Relaxed structures: HfIr2In

One point defect at a time was put into HfIr2In: Hf vacancy; In-on-Hf antisite; Ir-on-Hf antisite. The perfect cell has 32 atoms. Its lattice was held, and the atoms relaxed.

A neutral Hf vacancy in HfIr2In (I4/mmm), 32-atom cell, relaxed in r2SCAN:
{"group": "I4/mmm", "cell": {"a": 8.632, "c": 14.474}, "sites": [["Hf", "2b", 0, 0, 0.5], ["Hf", "4c", 0, 0.5, 0], ["Hf", "8f", 0.25, 0.25, 0.25], ["In", "4d", 0, 0.5, 0.25], ["In", "4e", 0, 0, 0.25], ["In", "8h", 0.2353, 0.2353, 0], ["Ir", "16n", 0, 0.2485, 0.3777], ["Ir", "16n", 0, 0.2509, 0.1294]]}

A neutral Hf vacancy in HfIr2In (I4/mmm), 32-atom cell, relaxed in PBEsol:
{"group": "I4/mmm", "cell": {"a": 8.565, "c": 14.482}, "sites": [["Hf", "2b", 0, 0, 0.5], ["Hf", "4c", 0, 0.5, 0], ["Hf", "8f", 0.25, 0.25, 0.25], ["In", "4d", 0, 0.5, 0.25], ["In", "4e", 0, 0, 0.2506], ["In", "8h", 0.2358, 0.2358, 0], ["Ir", "16n", 0, 0.2486, 0.3777], ["Ir", "16n", 0, 0.25, 0.1291]]}

A neutral In-on-Hf antisite in HfIr2In (I4/mmm), 32-atom cell, relaxed in r2SCAN:
{"group": "I4/mmm", "cell": {"a": 8.632, "c": 14.474}, "sites": [["Hf", "2b", 0, 0, 0.5], ["Hf", "4c", 0, 0.5, 0], ["Hf", "8f", 0.25, 0.25, 0.25], ["In", "2a", 0, 0, 0], ["In", "4d", 0, 0.5, 0.25], ["In", "4e", 0, 0, 0.2498], ["In", "8h", 0.2497, 0.2497, 0], ["Ir", "16n", 0, 0.2489, 0.375], ["Ir", "16n", 0, 0.2506, 0.126]]}

A neutral In-on-Hf antisite in HfIr2In (I4/mmm), 32-atom cell, relaxed in PBEsol:
{"group": "I4/mmm", "cell": {"a": 8.565, "c": 14.482}, "sites": [["Hf", "2b", 0, 0, 0.5], ["Hf", "4c", 0, 0.5, 0], ["Hf", "8f", 0.25, 0.25, 0.25], ["In", "2a", 0, 0, 0], ["In", "4d", 0, 0.5, 0.25], ["In", "4e", 0, 0, 0.2498], ["In", "8h", 0.2499, 0.2499, 0], ["Ir", "16n", 0, 0.2489, 0.375], ["Ir", "16n", 0, 0.2504, 0.1259]]}

A neutral Ir-on-Hf antisite in HfIr2In (I4/mmm), 32-atom cell, relaxed in r2SCAN:
{"group": "I4/mmm", "cell": {"a": 8.632, "c": 14.474}, "sites": [["Hf", "2b", 0, 0, 0.5], ["Hf", "4c", 0, 0.5, 0], ["Hf", "8f", 0.25, 0.25, 0.25], ["In", "4d", 0, 0.5, 0.25], ["In", "4e", 0, 0, 0.2537], ["In", "8h", 0.2426, 0.2426, 0], ["Ir", "2a", 0, 0, 0], ["Ir", "16n", 0, 0.2445, 0.126], ["Ir", "16n", 0, 0.2499, 0.3772]]}

A neutral Ir-on-Hf antisite in HfIr2In (I4/mmm), 32-atom cell, relaxed in PBEsol:
{"group": "I4/mmm", "cell": {"a": 8.565, "c": 14.482}, "sites": [["Hf", "2b", 0, 0, 0.5], ["Hf", "4c", 0, 0.5, 0], ["Hf", "8f", 0.25, 0.25, 0.25], ["In", "4d", 0, 0.5, 0.25], ["In", "4e", 0, 0, 0.2536], ["In", "8h", 0.2432, 0.2432, 0], ["Ir", "2a", 0, 0, 0], ["Ir", "16n", 0, 0.2443, 0.1258], ["Ir", "16n", 0, 0.25, 0.377]]}
